Crystal record: V4Fe4Co (I4/mmm)

This crystal was modelled from V4Co5 (I4/mmm) by replacing 80% of the Co by Ni in an ordered pattern, then replacing Ni by Fe.

r2SCAN: meta-GGA DFT (VASP), gave the structure
PBEsol: plane-wave DFT (Quantum ESPRESSO), relaxed for itself

Computing times, on virtual CPUs of a shared Intel Xeon server
Method | k-points | One run
r2SCAN (VASP) | 10×10×10 | not given
PBEsol (Quantum ESPRESSO) | 10×10×10 | 6.8 min on 16 CPUs
One run is the wall time to compute the 9-atom cell from scratch, at fixed geometry with those k-points, plus any analysis of its bands, orbitals and charges, which differs between methods.

r2SCAN tends to overstate a metal's moments. The density of states is a broadened average over interpolated bands, and can be 20% or more from the value at the Fermi level itself. The spins were started parallel, and another order may lie lower.

data_V4Fe4Co
_symmetry_space_group_name_H-M 'I4/mmm'
_symmetry_Int_Tables_number 139
_cell_length_a 7.531
_cell_length_b 7.531
_cell_length_c 3.821
_cell_angle_alpha 90
_cell_angle_beta 90
_cell_angle_gamma 90
loop_
_atom_site_label
_atom_site_fract_x
_atom_site_fract_y
_atom_site_fract_z
V1 0 0.3182 0
Co1 0 0 0
Fe1 0.3371 0.3371 0

In r2SCAN it is unstable against its elements.

Property | Method and value
Formation energy (eV/atom) | PBEsol gives −0.114
Spin moment per atom (μB) | PBEsol gives 0.16
Volume per atom (Å³) | PBEsol gives 11.21
Density of states at E_F (states/eV per atom) | PBEsol gives 0.85

The machine-learned potential SevenNet-0 has no result, as it relaxes the parent to another structure.